Crystal record: GeSiSb2O (Cc)

This crystal was built from GeSiN2O (Cc; itself made from Si2N2O by substitution) by replacing N by Sb.

Structure relaxed by PBEsol in the program VASP.

Computing times, on virtual CPUs of a shared server
Method | k-points | One run
PBEsol (VASP) | 4×4×4 | 3.5 min on 1 CPU
r2SCAN (VASP) | 4×4×4 | 5.9 min on 2 CPUs
One run is the wall time to compute the 10-atom cell from scratch, at fixed geometry with those k-points, plus any analysis of its bands, orbitals and charges, which differs between methods.

An atom moved by 1.1 Å as the cell relaxed, so its bonds may not be those that it was built with.

data_GeSiSb2O
_symmetry_space_group_name_H-M 'Cc'
_symmetry_Int_Tables_number 9
_cell_length_a 11.304
_cell_length_b 6.519
_cell_length_c 6.441
_cell_angle_alpha 90
_cell_angle_beta 90.77
_cell_angle_gamma 90
loop_
_atom_site_label
_atom_site_fract_x
_atom_site_fract_y
_atom_site_fract_z
Sb1 0.3578 0.7253 0.1526
Sb2 0.1451 0.2422 0.1678
O1 0.4924 0.2423 0.164
Si1 0.3658 0.336 0.2497
Ge1 0.1389 0.1617 0.7586

Si has 1 O at 1.66 and 3 Sb at 2.62 to 2.63 Å; Ge has 1 O at 1.87 and 3 Sb at 2.68 to 2.70 Å.

At 0 K, PBEsol finds no imaginary vibration at the zone centre.

Property | PBEsol
Formation energy (eV/atom) | −0.382
Volume per atom (Å³) | 23.73
Bulk modulus (GPa) | 22
Shear modulus (GPa) | 16
Debye temperature from elasticity (K) | 204
Highest TO phonon at Γ (cm⁻¹) | 793

It has no band gap in PBEsol. The machine-learned potential SevenNet-l3i5 has no result, as it relaxes the crystal to another structure.